Crystal record: GaAlSe3 (Cc)

The starting structure is that of Ga2S3 (Cc), with half of the Ga replaced by Al and S replaced by Se in one ordered arrangement.

Method
GPAW relaxed the cell in PBE, with GPAW's PBE PAW data sets, plane waves to 400 eV, Gaussian smearing of 0.02 eV. That geometry also served for the hybrid HSE06@PBE (GPAW). A copy was also relaxed with the machine-learned potential PET-OMat-S.

Computing times, on virtual CPUs of a shared server
Method | k-points | One run
PBE (GPAW) | 4×4×4 | 77 s on 2 CPUs
HSE06@PBE (GPAW) | 3×3×2 | 66 s on 2 CPUs
PET-OMat-S | n/a | under 1 s on 1 CPU
One run is the wall time to compute the 10-atom cell from scratch, at fixed geometry with those k-points, plus any analysis of its bands, orbitals and charges, which differs between methods.

In PBE, the valence edge lies off the points of symmetry and was only roughly located, which at times puts the hole mass 10% or more off.

Structure
{"space_group": "Cc (No. 9)", "abc_angstrom": [11.939, 6.835, 7.467], "angles": [90, 120.79, 90], "sites": [["Al", "4a", 0.4573, 0.0932, 0.3715], ["Ga", "4a", 0.2966, 0.5625, 0.3806], ["Se", "4a", 0.1573, 0.4, 0.494], ["Se", "4a", 0.3254, 0.084, 0.9881], ["Se", "4a", 0.0025, 0.0924, 0.0169]]}

Al has 4 Se at 2.34 to 2.47 Å; Ga has 4 Se at 2.37 to 2.51 Å.

Properties
Band gap (eV): PBE gives 1.29, HSE06@PBE gives 2.15
Formation energy (eV/atom): PBE gives −0.715, PET-OMat-S gives −0.709
Volume per atom (Å³): PBE gives 26.17, PET-OMat-S gives 26.22
Bulk modulus (GPa): PBE gives 28, PET-OMat-S gives 22
Harmonic-mean electron mass (m_e): PBE gives 0.187
Harmonic-mean hole mass (m_e): PBE gives 1.18
Shear modulus (GPa): PBE gives 19, PET-OMat-S gives 13

In PBE the gap is nearly direct; the valence edge is mainly Se p; the conduction edge is mainly Se p, Ga s and Se s.

Stability
At 0 K, PBE finds no imaginary vibration at the zone centre.